Relaxed structures: Cd3ZnS2Se2

Superlattices of Cd3ZnS2Se2 and Cd3ZnS2Te2 were built with (001) interfaces. Each has n planes of Se and then n of Te, and n was varied. Indices refer to the conventional cell of the ordered crystal (Pm). Each stands free: its atoms and lattice relaxed, so the two kinds of layer share one in-plane lattice. The two pure crystals are given unstrained, in the same structure.

Cd3ZnS2TeSe (Pm), 2 + 2 superlattice, relaxed in PBE (VASP):
{"group": "Pm", "cell": {"a": 7.047, "b": 4.259, "c": 14.79, "beta": 90.0}, "sites": [["Cd", "1a", 0.503, 0, 0.8312], ["Cd", "1a", 0.5266, 0, 0.3351], ["Cd", "1a", 0.9713, 0, 0.1626], ["Cd", "1a", 0.9772, 0, 0.6624], ["Cd", "1b", 0.9799, 0.5, 0.9089], ["Cd", "1b", 0.9821, 0.5, 0.4346], ["S", "1a", 0.6103, 0, 0.6579], ["S", "1a", 0.6114, 0, 0.1578], ["S", "1b", 0.6163, 0.5, 0.9211], ["S", "1b", 0.6188, 0.5, 0.4301], ["Se", "1a", 0.1211, 0, 0.8274], ["Se", "1b", 0.1508, 0.5, 0.593], ["Te", "1a", 0.1259, 0, 0.336], ["Te", "1b", 0.1518, 0.5, 0.0781], ["Zn", "1b", 0.5082, 0.5, 0.584], ["Zn", "1b", 0.5292, 0.5, 0.0797]]}

Cd3ZnS2TeSe (Pm), 3 + 3 superlattice, relaxed in PBE (VASP):
{"group": "Pm", "cell": {"a": 7.062, "b": 4.255, "c": 22.173, "beta": 90.01}, "sites": [["Cd", "1a", 0.5024, 0, 0.8852], ["Cd", "1a", 0.5036, 0, 0.5586], ["Cd", "1a", 0.5264, 0, 0.2225], ["Cd", "1a", 0.9701, 0, 0.1046], ["Cd", "1a", 0.9734, 0, 0.4539], ["Cd", "1a", 0.9771, 0, 0.7713], ["Cd", "1b", 0.979, 0.5, 0.9357], ["Cd", "1b", 0.9794, 0.5, 0.2856], ["Cd", "1b", 0.9827, 0.5, 0.6179], ["S", "1a", 0.61, 0, 0.7698], ["S", "1a", 0.6111, 0, 0.1036], ["S", "1a", 0.6142, 0, 0.4435], ["S", "1b", 0.6164, 0.5, 0.618], ["S", "1b", 0.6165, 0.5, 0.9453], ["S", "1b", 0.6192, 0.5, 0.2864], ["Se", "1a", 0.1211, 0, 0.8815], ["Se", "1a", 0.1223, 0, 0.5629], ["Se", "1b", 0.1495, 0.5, 0.7245], ["Te", "1a", 0.1264, 0, 0.22], ["Te", "1b", 0.1522, 0.5, 0.0485], ["Te", "1b", 0.1547, 0.5, 0.3971], ["Zn", "1b", 0.5072, 0.5, 0.7209], ["Zn", "1b", 0.5295, 0.5, 0.051], ["Zn", "1b", 0.5314, 0.5, 0.3917]]}
